Relaxed structures from a DFT study of Si on Al's site in AlSb (F-43m)

They can include metastable forms, forms that only their symmetry keeps from distorting, and reference structures, such as a clean host or a free molecule. Many lattices were held, and may come from another functional.

A supercell with the defect (31 Al, 32 Sb and 1 Si atoms, charge +1), relaxed in r2SCAN:
64
Lattice="0 12.3673 0 -12.3673 0 0 0 0 12.3673" pbc="T T T"
Si 0 0.003 0.002
Al -3.093 3.094 0.037
Al -6.182 6.186 0
Al -0.002 6.185 -0.001
Al -9.276 9.278 0.034
Sb -10.849 1.527 1.521
Sb -7.737 4.624 1.543
Sb -10.818 7.714 1.548
Sb -4.628 7.747 1.545
Sb -1.519 10.848 1.52
Sb -4.652 1.547 1.55
Sb -1.551 4.657 1.552
Sb -7.718 10.823 1.55
Al -3.091 0.032 3.092
Al -6.189 3.095 3.098
Al -0.037 3.094 3.094
Al -9.269 6.175 3.095
Al -3.099 6.196 3.099
Al -12.332 9.277 3.09
Al -6.182 9.272 3.097
Al -9.28 12.338 3.091
Sb -7.741 1.541 4.626
Sb -10.821 4.624 4.627
Sb -4.639 4.64 4.639
Sb -7.731 7.728 4.638
Sb -1.54 7.743 4.627
Sb -4.626 10.82 4.626
Sb -1.553 1.551 4.655
Sb -10.819 10.82 4.653
Al -6.182 -0.001 6.184
Al -9.27 3.093 6.178
Al -3.099 3.1 6.192
Al -12.364 6.184 6.184
Al -6.189 6.18 6.179
Al -9.269 9.273 6.19
Al -3.099 9.266 6.178
Al -0.005 12.366 6.184
Sb -10.819 1.543 7.715
Sb -4.628 1.546 7.744
Sb -7.732 4.64 7.729
Sb -1.541 4.625 7.742
Sb -10.823 7.746 7.742
Sb -4.642 7.719 7.723
Sb -7.74 10.824 7.744
Sb -1.554 10.817 7.716
Al -9.278 0.031 9.278
Al -12.33 3.092 9.276
Al -6.181 3.098 9.27
Al -9.268 6.196 9.272
Al -3.098 6.174 9.269
Al -6.185 9.268 9.266
Al -0.036 9.278 9.276
Al -3.088 12.34 9.278
Sb -7.717 1.549 10.819
Sb -4.628 4.624 10.822
Sb -10.817 4.657 10.819
Sb -7.737 7.747 10.825
Sb -1.552 7.714 10.816
Sb -10.85 10.847 10.85
Sb -4.65 10.819 10.814
Sb -1.518 1.526 10.852
Al -9.276 3.094 12.333
Al -3.091 9.278 12.333
Al -6.183 0 12.365

A supercell with the defect (107 Al, 108 Sb and 1 Si atoms, charge +1), relaxed in r2SCAN:
216
Lattice="0 18.5509 0 -18.5509 0 0 0 0 18.5509" pbc="T T T"
Al -12.356 0.002 -0.001
Al -6.193 0 0
Si -0.003 0.003 0.003
Al -9.274 3.093 0
Al -3.092 3.094 0.037
Al -6.175 6.176 0
Al -0.001 6.198 0.001
Al -15.457 9.276 -0.001
Al -9.274 9.279 0.001
Al -3.093 9.276 0
Al -12.378 12.379 0.005
Al -15.462 15.464 0.038
Al -9.275 15.458 -0.001
Sb -17.035 1.525 1.517
Sb -10.819 1.547 1.546
Sb -13.928 4.62 1.544
Sb -7.73 4.639 1.545
Sb -17.004 7.732 1.547
Sb -10.825 7.72 1.539
Sb -4.64 7.732 1.545
Sb -13.912 10.819 1.546
Sb -7.724 10.833 1.545
Sb -1.547 10.819 1.547
Sb -17.004 13.894 1.547
Sb -10.82 13.914 1.546
Sb -4.621 13.932 1.547
Sb -7.731 17.004 1.546
Sb -1.52 17.031 1.52
Sb -4.655 1.551 1.552
Sb -1.551 4.659 1.551
Sb -13.898 17.007 1.551
Al -9.275 0 3.092
Al -3.091 0.034 3.091
Al -12.367 3.089 3.089
Al -6.193 3.104 3.104
Al -0.038 3.093 3.092
Al -15.46 6.183 3.088
Al -9.277 6.184 3.091
Al -3.103 6.197 3.103
Al -12.363 9.271 3.089
Al -6.186 9.28 3.091
Al 0 9.276 3.093
Al -15.451 12.357 3.1
Al -9.275 12.368 3.093
Al -3.09 12.368 3.09
Al -18.516 15.459 3.09
Al -12.358 15.452 3.1
Al -6.185 15.461 3.089
Al -15.467 18.519 3.089
Sb -13.933 1.546 4.617
Sb -7.73 1.544 4.639
Sb -17.004 4.62 4.62
Sb -10.822 4.635 4.636
Sb -4.645 4.648 4.646
Sb -13.913 7.726 4.635
Sb -7.731 7.732 4.637
Sb -1.545 7.732 4.64
Sb -17.005 10.819 4.64
Sb -10.822 10.82 4.637
Sb -4.636 10.823 4.637
Sb -13.912 13.911 4.639
Sb -7.728 13.915 4.638
Sb -1.546 13.93 4.622
Sb -10.82 17.005 4.638
Sb -4.62 17.001 4.62
Sb -1.553 1.551 4.657
Sb -17.007 17.004 4.657
Al -6.174 0 6.174
Al -0.003 0.003 6.197
Al -15.46 3.09 6.183
Al -9.278 3.089 6.185
Al -3.105 3.104 6.195
Al -12.366 6.183 6.183
Al -6.191 6.191 6.191
Al -0.002 6.173 6.173
Al -15.459 9.271 6.185
Al -9.276 9.276 6.184
Al -3.091 9.278 6.186
Al -18.549 12.375 6.175
Al -12.366 12.365 6.186
Al -6.184 12.367 6.184
Al -15.452 15.451 6.193
Al -9.274 15.46 6.186
Al -3.09 15.46 6.184
Al -12.38 18.547 6.171
Sb -17.004 1.547 7.732
Sb -10.829 1.536 7.72
Sb -4.64 1.544 7.731
Sb -13.913 4.635 7.727
Sb -7.732 4.635 7.732
Sb -1.545 4.638 7.731
Sb -17.006 7.718 7.723
Sb -10.821 7.729 7.729
Sb -4.637 7.731 7.732
Sb -13.914 10.82 7.73
Sb -7.73 10.821 7.729
Sb -1.54 10.824 7.727
Sb -17.005 13.911 7.73
Sb -10.822 13.914 7.731
Sb -4.636 13.913 7.728
Sb -13.912 17.005 7.731
Sb -7.724 17.007 7.725
Sb -1.547 17.004 7.733
Al -15.458 0 9.274
Al -9.276 0 9.277
Al -3.093 0 9.275
Al -12.363 3.089 9.271
Al -6.186 3.089 9.279
Al 0 3.093 9.275
Al -15.456 6.184 9.274
Al -9.276 6.184 9.275
Al -3.091 6.184 9.277
Al -18.545 9.273 9.277
Al -12.366 9.275 9.275
Al -6.185 9.275 9.275
Al -15.459 12.366 9.278
Al -9.276 12.367 9.274
Al -3.09 12.364 9.273
Al -12.364 15.462 9.279
Al -6.185 15.459 9.273
Al 0.001 15.457 9.275
Sb -13.912 1.544 10.819
Sb -7.723 1.54 10.831
Sb -1.547 1.546 10.819
Sb -17.005 4.638 10.82
Sb -10.821 4.636 10.82
Sb -4.637 4.635 10.823
Sb -13.914 7.732 10.822
Sb -7.73 7.728 10.821
Sb -1.54 7.719 10.827
Sb -17.008 10.83 10.832
Sb -10.822 10.821 10.822
Sb -4.636 10.818 10.819
Sb -13.914 13.915 10.823
Sb -7.732 13.914 10.82
Sb -1.545 13.911 10.82
Sb -17.004 17.003 10.818
Sb -10.829 17.011 10.833
Sb -4.639 17.005 10.82
Al -12.379 0.003 12.38
Al -15.45 3.099 12.356
Al -9.273 3.092 12.365
Al -3.089 3.09 12.367
Al -18.546 6.173 12.378
Al -12.364 6.187 12.364
Al -6.183 6.183 12.366
Al -15.456 9.283 12.369
Al -9.276 9.275 12.366
Al -3.089 9.271 12.364
Al -12.366 12.369 12.367
Al -6.191 12.359 12.359
Al -0.003 12.378 12.378
Al -3.103 15.447 12.356
Al -15.46 15.462 12.367
Al -9.277 15.46 12.366
Al -6.172 18.549 12.379
Al -0.002 18.548 12.354
Sb -17.004 1.546 13.894
Sb -10.82 1.545 13.912
Sb -4.618 1.547 13.933
Sb -13.911 4.64 13.91
Sb -7.728 4.637 13.914
Sb -1.546 4.62 13.931
Sb -17.004 7.732 13.912
Sb -10.822 7.732 13.915
Sb -4.636 7.727 13.914
Sb -13.915 10.833 13.92
Sb -7.731 10.819 13.914
Sb -1.545 10.818 13.911
Sb -17.005 13.933 13.931
Sb -10.822 13.915 13.915
Sb -4.645 13.903 13.904
Sb -13.933 17.004 13.935
Sb -7.73 17.005 13.912
Sb -1.552 17 13.895
Al -12.356 3.102 15.449
Al -15.449 6.196 15.449
Al -3.103 12.356 15.447
Al -6.192 15.447 15.447
Al -15.463 0.036 15.462
Al -9.275 0 15.458
Al -18.513 3.092 15.46
Al -6.185 3.09 15.46
Al -9.274 6.187 15.459
Al -3.09 6.184 15.461
Al -12.364 9.283 15.461
Al -6.185 9.273 15.459
Al 0.001 9.275 15.457
Al -15.463 12.374 15.466
Al -9.277 12.367 15.459
Al -12.366 15.462 15.462
Al -0.036 15.463 15.461
Al -3.087 18.518 15.462
Sb -7.731 1.546 17.005
Sb -1.517 1.524 17.036
Sb -13.896 1.55 17
Sb -10.819 4.638 17.005
Sb -4.622 4.62 17.003
Sb -17.002 4.659 17.003
Sb -13.911 7.733 17.005
Sb -7.725 7.725 17.008
Sb -1.547 7.732 17.004
Sb -17.004 10.819 17.004
Sb -10.827 10.833 17.012
Sb -4.639 10.819 17.005
Sb -13.93 13.935 17.01
Sb -7.73 13.912 17.005
Sb -1.55 13.894 16.999
Sb -17.035 17.036 17.036
Sb -10.819 17.005 17.005
Sb -4.654 17.001 16.999
Al -15.46 3.093 18.513
Al -12.376 6.174 18.546
Al -6.173 12.378 18.548
Al -0.002 12.354 18.549
Al -3.09 15.46 18.514

A supercell with the defect (31 Al, 32 Sb and 1 Si atoms, charge +1), relaxed in HSE06 with r2SCAN's correction to the forces for the k-mesh:
64
Lattice="0 12.3073 0 -12.3073 0 0 0 0 12.3073" pbc="T T T"
Al -6.152 0.001 -0.001
Si 0.001 0.001 0
Al -3.077 3.078 0.03
Al -6.153 6.154 0
Al -0.001 6.155 0.001
Al -9.23 9.232 0.031
Sb -10.799 1.509 1.511
Sb -4.627 1.541 1.541
Sb -7.702 4.604 1.538
Sb -1.542 4.627 1.542
Sb -10.767 7.681 1.54
Sb -4.605 7.702 1.539
Sb -7.68 10.768 1.541
Sb -1.509 10.799 1.509
Al -3.076 0.032 3.076
Al -6.158 3.082 3.082
Al -0.031 3.078 3.077
Al -9.226 6.15 3.081
Al -3.082 6.158 3.083
Al -12.276 9.232 3.076
Al -6.149 9.226 3.081
Al -9.23 12.277 3.077
Sb -7.702 1.538 4.606
Sb -1.542 1.543 4.627
Sb -10.77 4.606 4.605
Sb -4.621 4.619 4.619
Sb -7.693 7.692 4.617
Sb -1.538 7.703 4.605
Sb -10.768 10.768 4.628
Sb -4.605 10.77 4.605
Al -9.226 3.082 6.149
Al -3.081 9.226 6.148
Al -6.153 0 6.154
Al -0.001 0.002 6.154
Al -3.083 3.084 6.158
Al -6.157 6.156 6.154
Al 0 6.155 6.154
Al -9.227 9.227 6.159
Sb -10.767 1.541 7.681
Sb -4.606 1.539 7.704
Sb -7.695 4.62 7.691
Sb -1.538 4.605 7.702
Sb -10.77 7.704 7.704
Sb -4.617 7.69 7.688
Sb -7.702 10.769 7.703
Sb -1.542 10.767 7.681
Al -9.23 0.031 9.231
Al -12.277 3.077 9.231
Al -6.152 3.084 9.224
Al -3.081 6.15 9.224
Al -9.228 6.16 9.228
Al -6.157 9.225 9.225
Al -0.032 9.232 9.231
Al -3.076 12.277 9.231
Sb -7.681 1.541 10.767
Sb -1.51 1.509 10.799
Sb -10.768 4.627 10.769
Sb -4.605 4.605 10.768
Sb -7.702 7.703 10.77
Sb -1.542 7.681 10.767
Sb -10.798 10.798 10.799
Sb -4.627 10.766 10.767
Al -9.231 3.076 12.277
Al -3.076 9.231 12.277

A supercell with the defect (31 Al, 32 Sb and 1 Si atoms, charge +1), relaxed in PBEsol with r2SCAN's correction to the forces for the k-mesh:
64
Lattice="0 12.3379 0 -12.3379 0 0 0 0 12.3379" pbc="T T T"
Al -6.169 0 0
Si 0 0 0
Al -3.082 3.083 0.033
Al -6.169 6.169 0
Al 0 6.169 0
Al -9.255 9.255 0.033
Sb -10.822 1.516 1.516
Sb -4.642 1.546 1.546
Sb -7.724 4.614 1.54
Sb -1.546 4.642 1.546
Sb -10.792 7.696 1.546
Sb -4.615 7.723 1.54
Sb -7.696 10.792 1.546
Sb -1.516 10.822 1.516
Al -3.082 0.033 3.082
Al -6.175 3.091 3.091
Al -0.033 3.083 3.082
Al -9.247 6.162 3.091
Al -3.091 6.176 3.091
Al -6.162 9.247 3.091
Al -12.305 9.255 3.082
Al -9.255 12.305 3.082
Sb -7.724 1.54 4.615
Sb -1.546 1.546 4.642
Sb -10.798 4.614 4.615
Sb -4.631 4.63 4.631
Sb -7.708 7.707 4.631
Sb -1.54 7.723 4.615
Sb -10.792 10.792 4.642
Sb -4.615 10.798 4.615
Al -6.169 0 6.169
Al 0 0 6.169
Al -9.247 3.091 6.162
Al -3.091 3.091 6.175
Al -6.169 6.169 6.169
Al 0 6.169 6.169
Al -9.247 9.247 6.175
Al -3.091 9.247 6.162
Sb -10.792 1.546 7.696
Sb -4.615 1.54 7.724
Sb -7.708 4.63 7.708
Sb -1.54 4.614 7.724
Sb -10.798 7.723 7.724
Sb -4.631 7.707 7.708
Sb -7.724 10.798 7.724
Sb -1.546 10.792 7.696
Al -6.162 3.091 9.247
Al -9.247 6.176 9.247
Al -3.091 6.162 9.247
Al -6.175 9.247 9.247
Al -9.255 0.033 9.255
Al -12.305 3.083 9.255
Al -0.033 9.255 9.255
Al -3.082 12.305 9.255
Sb -7.696 1.546 10.792
Sb -1.516 1.516 10.822
Sb -10.792 4.642 10.792
Sb -4.615 4.614 10.798
Sb -7.724 7.723 10.798
Sb -1.546 7.696 10.792
Sb -10.822 10.822 10.822
Sb -4.642 10.792 10.792
Al -9.255 3.083 12.305
Al -3.082 9.255 12.305
